Relaxed structures from a DFT study of GaAs (F-43m) with C on 3.7% of the Ga sites (8.1×10²⁰ cm⁻³); periodic array of neutral dopants, at the undoped r2SCAN lattice

They can include metastable forms, forms that only their symmetry keeps from distorting, and reference structures, such as a clean host or a free molecule. Many lattices were held, and may come from another functional.

A doped cell (Ga26CAs27), relaxed in r2SCAN on the undoped crystal's lattice:
{"group": "F-43m", "cell": {"a": 17.004}, "sites": [["As", "4c", 0.25, 0.25, 0.25], ["As", "16e", 0.0738, 0.0738, 0.9262], ["As", "16e", 0.0835, 0.0835, 0.5835], ["As", "24g", 0.083, 0.25, 0.75], ["As", "48h", "1/12", "1/12", 0.2502], ["C", "4a", 0, 0, 0], ["Ga", "16e", 0.1667, 0.1667, 0.3333], ["Ga", "16e", 0.167, 0.167, 0.667], ["Ga", "24f", 0, 0, 0.3336], ["Ga", "48h", 0.0005, 0.1643, 0.1643]]}
